Computed properties of Zn8S5Se3 (P3m1)

The starting structure is that of ZnS (P6_3mc), with 3/8 of the S replaced by Se in one ordered arrangement.

PBEsol: plane-wave DFT (VASP), gave the structure
HSE06@PBE: hybrid DFT (GPAW), at the PBEsol geometry
PET-OMat-S: machine-learned potential, relaxed for itself

Computing times, on virtual CPUs of a shared server
Method | k-points | One run
PBEsol (VASP) | 10×10×1 | not given
SCAN (GPAW) | 10×10×1 | 23 min on 6 CPUs
HSE06@PBE (GPAW) | 5×5×1 | 3.8 min on 6 CPUs
PET-OMat-S | n/a | under 1 s on 1 CPU
One run is the wall time to compute the 16-atom cell from scratch, at fixed geometry with those k-points, plus any analysis of its bands, orbitals and charges, which differs between methods.

The formation energy's elemental references include the S8 molecule.

The crystal is trigonal, P3m1 (No. 156), with a = 3.863 Å, c = 25.289 Å. Its sites are S 1c (2/3, 1/3, 0.5979), 1b (1/3, 2/3, 0.3456), 1a (0, 0, 0.8402), 1b (1/3, 2/3, 0.7188), 1c (2/3, 1/3, 0.0927); Zn 1a (0, 0, 0.7480), 1a (0, 0, 0.1214), 1c (2/3, 1/3, 0.0011), 1b (1/3, 2/3, 0.8690), 1b (1/3, 2/3, 0.2538), 1a (0, 0, 0.3743), 1c (2/3, 1/3, 0.5064), 1b (1/3, 2/3, 0.6268); Se 1b (1/3, 2/3, 0.9655), 1a (0, 0, 0.2180), 1a (0, 0, 0.4708).

Band gap (eV): PBEsol gives 1.47, HSE06@PBE gives 2.63
Formation energy (eV/atom): PBEsol gives −0.747, PET-OMat-S gives −0.767
Volume per atom (Å³): PBEsol gives 20.42, PET-OMat-S gives 21.45
Bulk modulus (GPa): PET-OMat-S gives 63
Harmonic-mean electron mass (m_e): PBEsol gives 0.140
Harmonic-mean hole mass (m_e): PBEsol gives 0.35

In PBEsol the gap is direct; the conduction edge is mainly Zn s and S s. The force field Stillinger-Weber disagrees on the bulk modulus, giving 85 GPa.

At 0 K, PET-OMat-S finds no imaginary vibration in a supercell of 64 atoms.